Relaxed structures: Cu3Ru3Ir2

In Cu3Ru3Ir2, a fraction x of the Ir atoms was replaced by Nb. Every composition used one cell of 16 atoms with 4 of these sites, and the atoms and the lattice relaxed.

Cu3Ru3Ir2 (P-3m1), relaxed in r2SCAN (VASP):
{"group": "P-3m1", "cell": {"a": 5.361, "c": 8.494}, "sites": [["Cu", "6i", 0.1685, 0.3369, 0.6206], ["Ir", "2d", "1/3", "2/3", 0.3717], ["Ir", "2d", "1/3", "2/3", 0.8813], ["Ru", "6i", 0.1606, 0.3211, 0.125]]}

Cu3Ru3Ir2 (P-3m1), relaxed in PBEsol (Quantum ESPRESSO):
{"group": "P-3m1", "cell": {"a": 5.325, "c": 8.444}, "sites": [["Cu", "6i", 0.1678, 0.3355, 0.6214], ["Ir", "2d", "1/3", "2/3", 0.3727], ["Ir", "2d", "1/3", "2/3", 0.8805], ["Ru", "6i", 0.1615, 0.3231, 0.1248]]}

Cu6Ru6NbIr3 (P3m1), relaxed in PBEsol (Quantum ESPRESSO):
{"group": "P3m1", "cell": {"a": 5.365, "c": 8.439}, "sites": [["Cu", "3d", 0.1663, 0.3326, 0.6238], ["Cu", "3d", 0.3227, 0.1614, 0.3808], ["Ir", "1b", "1/3", "2/3", 0.8807], ["Ir", "1c", "2/3", "1/3", 0.1276], ["Ir", "1c", "2/3", "1/3", 0.6199], ["Nb", "1b", "1/3", "2/3", 0.3586], ["Ru", "3d", 0.1587, 0.3175, 0.1241], ["Ru", "3d", 0.3324, 0.1662, 0.8758]]}

Cu3Ru3NbIr (P3m1), relaxed in PBEsol (Quantum ESPRESSO):
{"group": "P3m1", "cell": {"a": 5.381, "c": 8.509}, "sites": [["Cu", "3d", 0.1624, 0.3249, 0.6211], ["Cu", "3d", 0.331, 0.1655, 0.3797], ["Ir", "1c", "2/3", "1/3", 0.1233], ["Ir", "1c", "2/3", "1/3", 0.6229], ["Nb", "1b", "1/3", "2/3", 0.3594], ["Nb", "1b", "1/3", "2/3", 0.8795], ["Ru", "3d", 0.1596, 0.3192, 0.128], ["Ru", "3d", 0.3358, 0.1679, 0.8761]]}

Cu6Ru6Nb3Ir (P3m1), relaxed in PBEsol (Quantum ESPRESSO):
{"group": "P3m1", "cell": {"a": 5.438, "c": 8.454}, "sites": [["Cu", "3d", 0.0208, 0.5104, 0.6187], ["Cu", "3d", 0.171, 0.342, 0.3785], ["Ir", "1a", 0, 0, 0.1255], ["Nb", "1a", 0, 0, 0.6382], ["Nb", "1c", "2/3", "1/3", 0.3614], ["Nb", "1c", "2/3", "1/3", 0.8737], ["Ru", "3d", 0.0102, 0.5051, 0.1282], ["Ru", "3d", 0.1681, 0.3361, 0.875]]}

Cu3Ru3Nb2 (P-3m1), relaxed in PBEsol (Quantum ESPRESSO):
{"group": "P-3m1", "cell": {"a": 5.473, "c": 8.485}, "sites": [["Cu", "6i", 0.1578, 0.3156, 0.618], ["Nb", "2d", "1/3", "2/3", 0.3615], ["Nb", "2d", "1/3", "2/3", 0.883], ["Ru", "6i", 0.1625, 0.3249, 0.1311]]}
